Relaxed structures: MgCd5S3Se3

Biaxial strain was applied to MgCd5S3Se3 in the (0001) plane. Positive strain is tensile. The atoms and the rest of the lattice relaxed, so that the only stress is the imposed one.

MgCd5S3Se3 (P3m1), -0.5% biaxial strain in the (0001) plane, relaxed in PBE (VASP):
{"group": "P3m1", "cell": {"a": 4.249, "c": 20.933}, "sites": [["Cd", "1a", 0, 0, 0.1731], ["Cd", "1a", 0, 0, 0.8355], ["Cd", "1b", "1/3", "2/3", 0.3349], ["Cd", "1b", "1/3", "2/3", 0.6597], ["Cd", "1b", "1/3", "2/3", 0.9971], ["Mg", "1a", 0, 0, 0.5029], ["S", "1a", 0, 0, 0.2958], ["S", "1a", 0, 0, 0.6206], ["S", "1a", 0, 0, 0.9582], ["Se", "1b", "1/3", "2/3", 0.1254], ["Se", "1b", "1/3", "2/3", 0.4631], ["Se", "1b", "1/3", "2/3", 0.7878]]}

MgCd5S3Se3 (P3m1), -1% biaxial strain in the (0001) plane, relaxed in PBE (VASP):
{"group": "P3m1", "cell": {"a": 4.227, "c": 21.023}, "sites": [["Cd", "1a", 0, 0, 0.1734], ["Cd", "1a", 0, 0, 0.8358], ["Cd", "1b", "1/3", "2/3", 0.3352], ["Cd", "1b", "1/3", "2/3", 0.66], ["Cd", "1b", "1/3", "2/3", 0.9974], ["Mg", "1a", 0, 0, 0.5031], ["S", "1a", 0, 0, 0.2954], ["S", "1a", 0, 0, 0.6203], ["S", "1a", 0, 0, 0.9579], ["Se", "1b", "1/3", "2/3", 0.1251], ["Se", "1b", "1/3", "2/3", 0.4628], ["Se", "1b", "1/3", "2/3", 0.7875]]}

MgCd5S3Se3 (P3m1), -1.5% biaxial strain in the (0001) plane, relaxed in PBE (VASP):
{"group": "P3m1", "cell": {"a": 4.206, "c": 21.111}, "sites": [["Cd", "1a", 0, 0, 0.1738], ["Cd", "1a", 0, 0, 0.8362], ["Cd", "1b", "1/3", "2/3", 0.3355], ["Cd", "1b", "1/3", "2/3", 0.6604], ["Cd", "1b", "1/3", "2/3", 0.9978], ["Mg", "1a", 0, 0, 0.5033], ["S", "1a", 0, 0, 0.2951], ["S", "1a", 0, 0, 0.6199], ["S", "1a", 0, 0, 0.9576], ["Se", "1b", "1/3", "2/3", 0.1247], ["Se", "1b", "1/3", "2/3", 0.4624], ["Se", "1b", "1/3", "2/3", 0.7872]]}

MgCd5S3Se3 (P3m1), -1.5% biaxial strain in the (0001) plane, other dimensions held, relaxed in PBE (VASP):
{"group": "P3m1", "cell": {"a": 4.206, "c": 20.845}, "sites": [["Cd", "1a", 0, 0, 0.1735], ["Cd", "1a", 0, 0, 0.8358], ["Cd", "1b", "1/3", "2/3", 0.3352], ["Cd", "1b", "1/3", "2/3", 0.6598], ["Cd", "1b", "1/3", "2/3", 0.9973], ["Mg", "1a", 0, 0, 0.5029], ["S", "1a", 0, 0, 0.2957], ["S", "1a", 0, 0, 0.6203], ["S", "1a", 0, 0, 0.958], ["Se", "1b", "1/3", "2/3", 0.1251], ["Se", "1b", "1/3", "2/3", 0.463], ["Se", "1b", "1/3", "2/3", 0.7875]]}
